Relaxed structures: Na2AuSn3

One point defect at a time was put into Na2AuSn3: Au-on-Na antisite (6-fold site); Na vacancy (16-fold site); Sn-on-Au antisite. The perfect cell has 24 atoms. Its lattice was held, and the atoms relaxed.

Na2AuSn3 (P63/mmc), relaxed in r2SCAN:
{"group": "P6_3/mmc", "cell": {"a": 9.681, "c": 7.553}, "sites": [["Au", "4f", "1/3", "2/3", 0.0408], ["Na", "2b", 0, 0, 0.25], ["Na", "6h", 0.0658, 0.5329, 0.75], ["Sn", "12k", 0.1712, 0.3424, 0.0544]]}

Na2AuSn3 (P63/mmc), relaxed in PBEsol:
{"group": "P6_3/mmc", "cell": {"a": 9.634, "c": 7.511}, "sites": [["Au", "4f", "1/3", "2/3", 0.5484], ["Na", "2b", 0, 0, 0.25], ["Na", "6h", 0.0672, 0.5336, 0.25], ["Sn", "12k", 0.1712, 0.3424, 0.5538]]}

A neutral Au-on-Na antisite (6-fold site) in Na2AuSn3 (P63/mmc), 24-atom cell, relaxed in r2SCAN:
{"group": "P-6m2", "cell": {"a": 9.681, "c": 7.553}, "sites": [["Au", "1c", "1/3", "2/3", 0], ["Au", "2g", 0, 0, 0.291], ["Au", "2i", "2/3", "1/3", 0.2101], ["Na", "1d", "1/3", "2/3", 0.5], ["Na", "3j", 0.2707, 0.1354, 0], ["Na", "3k", 0.4013, 0.2007, 0.5], ["Sn", "6n", 0.0011, 0.5005, 0.1939], ["Sn", "6n", 0.1613, 0.3226, 0.3047]]}

A neutral Au-on-Na antisite (6-fold site) in Na2AuSn3 (P63/mmc), 24-atom cell, relaxed in PBEsol:
{"group": "P-6m2", "cell": {"a": 9.634, "c": 7.511}, "sites": [["Au", "1d", "1/3", "2/3", 0.5], ["Au", "2g", 0, 0, 0.1983], ["Au", "2i", "2/3", "1/3", 0.3006], ["Na", "1c", "1/3", "2/3", 0], ["Na", "3j", 0.4056, 0.2028, 0], ["Na", "3k", 0.2677, 0.1338, 0.5], ["Sn", "6n", 0.1612, 0.3223, 0.1976], ["Sn", "6n", 0.5006, 0.0012, 0.3085]]}

A neutral Na vacancy (16-fold site) in Na2AuSn3 (P63/mmc), 24-atom cell, relaxed in r2SCAN:
{"group": "Amm2", "cell": {"a": 7.553, "b": 9.681, "c": 16.769}, "sites": [["Au", "4c", 0.2166, 0, 0.3261], ["Au", "4c", 0.2901, 0, 0.6747], ["Na", "2a", 0, 0, 0.9953], ["Na", "2b", 0.5, 0, 0.0063], ["Na", "2b", 0.5, 0, 0.4639], ["Na", "4d", 0, 0.201, 0.7334], ["Na", "4e", 0.5, 0.208, 0.2634], ["Sn", "4c", 0.1969, 0, 0.1652], ["Sn", "4c", 0.3027, 0, 0.8359], ["Sn", "8f", 0.1934, 0.2346, 0.416], ["Sn", "8f", 0.3029, 0.2343, 0.5848]]}

A neutral Na vacancy (16-fold site) in Na2AuSn3 (P63/mmc), 24-atom cell, relaxed in PBEsol:
{"group": "Amm2", "cell": {"a": 7.511, "b": 9.634, "c": 16.686}, "sites": [["Au", "4c", 0.2024, 0, 0.3249], ["Au", "4c", 0.3011, 0, 0.6763], ["Na", "2a", 0, 0, 0.9945], ["Na", "2b", 0.5, 0, 0.0078], ["Na", "2b", 0.5, 0, 0.4603], ["Na", "4d", 0, 0.1985, 0.7328], ["Na", "4e", 0.5, 0.2043, 0.2642], ["Sn", "4c", 0.1972, 0, 0.164], ["Sn", "4c", 0.3026, 0, 0.8373], ["Sn", "8f", 0.1933, 0.233, 0.4159], ["Sn", "8f", 0.3028, 0.232, 0.5852]]}

A neutral Sn-on-Au antisite in Na2AuSn3 (P63/mmc), 24-atom cell, relaxed in r2SCAN:
{"group": "P3m1", "cell": {"a": 9.681, "c": 7.553}, "sites": [["Au", "1b", "1/3", "2/3", 0.0411], ["Au", "1b", "1/3", "2/3", 0.4555], ["Au", "1c", "2/3", "1/3", 0.9642], ["Na", "1a", 0, 0, 0.2488], ["Na", "1a", 0, 0, 0.7726], ["Na", "3d", 0.0737, 0.5368, 0.7492], ["Na", "3d", 0.5283, 0.0566, 0.2432], ["Sn", "1c", "2/3", "1/3", 0.5944], ["Sn", "3d", 0.1701, 0.3402, 0.046], ["Sn", "3d", 0.1724, 0.3447, 0.4367], ["Sn", "3d", 0.3203, 0.1602, 0.5532], ["Sn", "3d", 0.3425, 0.1713, 0.9462]]}

A neutral Sn-on-Au antisite in Na2AuSn3 (P63/mmc), 24-atom cell, relaxed in PBEsol:
{"group": "P3m1", "cell": {"a": 9.634, "c": 7.511}, "sites": [["Au", "1b", "1/3", "2/3", 0.5563], ["Au", "1b", "1/3", "2/3", 0.9493], ["Au", "1c", "2/3", "1/3", 0.034], ["Na", "1a", 0, 0, 0.2282], ["Na", "1a", 0, 0, 0.75], ["Na", "3d", 0.0769, 0.5385, 0.2524], ["Na", "3d", 0.5277, 0.0554, 0.7545], ["Sn", "1c", "2/3", "1/3", 0.4076], ["Sn", "3d", 0.1704, 0.3408, 0.9531], ["Sn", "3d", 0.1734, 0.3469, 0.5639], ["Sn", "3d", 0.3201, 0.16, 0.4474], ["Sn", "3d", 0.3437, 0.1719, 0.0536]]}
